Relaxed structures: Fe3PtNi4

One point defect at a time was put into Fe3PtNi4: Fe vacancy; Ni-on-Fe antisite; Fe-on-Pt antisite. The perfect cell has 32 atoms. Its lattice was held, and the atoms relaxed.

Fe3PtNi4 (R-3m), spin-polarized, relaxed in r2SCAN:
{"group": "R-3m", "cell": {"a": 5.11, "c": 12.564}, "sites": [["Fe", "9e", 0, 0.5, 0], ["Ni", "3a", 0, 0, 0], ["Ni", "9d", 0, 0.5, 0.5], ["Pt", "3b", 0, 0, 0.5]]}

A neutral Fe vacancy in Fe3PtNi4 (R-3m), 32-atom cell, spin-polarized, relaxed in r2SCAN:
{"group": "C2/m", "cell": {"a": 10.246, "b": 10.22, "c": 7.236, "beta": 90.2}, "sites": [["Fe", "2c", 0, 0, 0.5], ["Fe", "4e", 0.25, 0.25, 0], ["Fe", "8j", 0.1173, 0.3774, 0.7382], ["Fe", "8j", 0.1254, 0.1266, 0.7515], ["Ni", "2a", 0, 0, 0], ["Ni", "2b", 0, 0.5, 0], ["Ni", "4f", 0.25, 0.25, 0.5], ["Ni", "4h", 0, 0.2498, 0.5], ["Ni", "4i", 0.2473, 0.5, 0.9949], ["Ni", "8j", 0.1254, 0.376, 0.2506], ["Ni", "8j", 0.1274, 0.1261, 0.2501], ["Pt", "4g", 0, 0.2519, 0], ["Pt", "4i", 0.2468, 0.5, 0.4986]]}

A neutral Fe vacancy in Fe3PtNi4 (R-3m), 32-atom cell, spin-polarized, relaxed in PBEsol:
{"group": "C2/m", "cell": {"a": 10.136, "b": 10.094, "c": 7.152, "beta": 90.33}, "sites": [["Fe", "2c", 0, 0, 0.5], ["Fe", "4e", 0.25, 0.25, 0], ["Fe", "8j", 0.1209, 0.3757, 0.7445], ["Fe", "8j", 0.1253, 0.1255, 0.7498], ["Ni", "2a", 0, 0, 0], ["Ni", "2b", 0, 0.5, 0], ["Ni", "4f", 0.25, 0.25, 0.5], ["Ni", "4h", 0, 0.2515, 0.5], ["Ni", "4i", 0.2489, 0.5, 0.9968], ["Ni", "8j", 0.1247, 0.3757, 0.2501], ["Ni", "8j", 0.1257, 0.1251, 0.2507], ["Pt", "4g", 0, 0.2499, 0], ["Pt", "4i", 0.245, 0.5, 0.4996]]}

A neutral Ni-on-Fe antisite in Fe3PtNi4 (R-3m), 32-atom cell, spin-polarized, relaxed in r2SCAN:
{"group": "C2/m", "cell": {"a": 10.246, "b": 10.22, "c": 7.236, "beta": 90.2}, "sites": [["Fe", "2c", 0, 0, 0.5], ["Fe", "4e", 0.25, 0.25, 0], ["Fe", "8j", 0.1221, 0.3761, 0.7452], ["Fe", "8j", 0.1248, 0.1263, 0.7499], ["Ni", "2a", 0, 0, 0], ["Ni", "2b", 0, 0.5, 0], ["Ni", "2d", 0, 0.5, 0.5], ["Ni", "4f", 0.25, 0.25, 0.5], ["Ni", "4h", 0, 0.2503, 0.5], ["Ni", "4i", 0.2486, 0.5, 0.998], ["Ni", "8j", 0.1255, 0.376, 0.2489], ["Ni", "8j", 0.1265, 0.1257, 0.2504], ["Pt", "4g", 0, 0.2507, 0], ["Pt", "4i", 0.2488, 0.5, 0.4981]]}

A neutral Ni-on-Fe antisite in Fe3PtNi4 (R-3m), 32-atom cell, spin-polarized, relaxed in PBEsol:
{"group": "C2/m", "cell": {"a": 10.136, "b": 10.094, "c": 7.152, "beta": 90.33}, "sites": [["Fe", "2c", 0, 0, 0.5], ["Fe", "4e", 0.25, 0.25, 0], ["Fe", "8j", 0.1235, 0.3749, 0.7477], ["Fe", "8j", 0.1249, 0.1257, 0.7499], ["Ni", "2a", 0, 0, 0], ["Ni", "2b", 0, 0.5, 0], ["Ni", "2d", 0, 0.5, 0.5], ["Ni", "4f", 0.25, 0.25, 0.5], ["Ni", "4h", 0, 0.2498, 0.5], ["Ni", "4i", 0.2496, 0.5, 0.9982], ["Ni", "8j", 0.1254, 0.1251, 0.2501], ["Ni", "8j", 0.1255, 0.3752, 0.2493], ["Pt", "4g", 0, 0.2501, 0], ["Pt", "4i", 0.2492, 0.5, 0.4992]]}

A neutral Fe-on-Pt antisite in Fe3PtNi4 (R-3m), 32-atom cell, spin-polarized, relaxed in r2SCAN:
{"group": "R-3m", "cell": {"a": 10.22, "c": 12.564}, "sites": [["Fe", "3b", 0, 0, 0.5], ["Fe", "18f", 0, 0.2513, 0], ["Fe", "18h", 0.0818, 0.1637, 0.6654], ["Ni", "3a", 0, 0, 0], ["Ni", "9e", 0, 0.5, 0], ["Ni", "18g", 0, 0.245, 0.5], ["Ni", "18h", 0.0837, 0.1675, 0.1662], ["Pt", "9d", 0, 0.5, 0.5]]}

A neutral Fe-on-Pt antisite in Fe3PtNi4 (R-3m), 32-atom cell, spin-polarized, relaxed in PBEsol:
{"group": "R-3m", "cell": {"a": 10.094, "c": 12.439}, "sites": [["Fe", "3b", 0, 0, 0.5], ["Fe", "18f", 0, 0.2508, 0], ["Fe", "18h", 0.0816, 0.1631, 0.6643], ["Ni", "3a", 0, 0, 0], ["Ni", "9e", 0, 0.5, 0], ["Ni", "18g", 0, 0.2454, 0.5], ["Ni", "18h", 0.0836, 0.1671, 0.1665], ["Pt", "9d", 0, 0.5, 0.5]]}
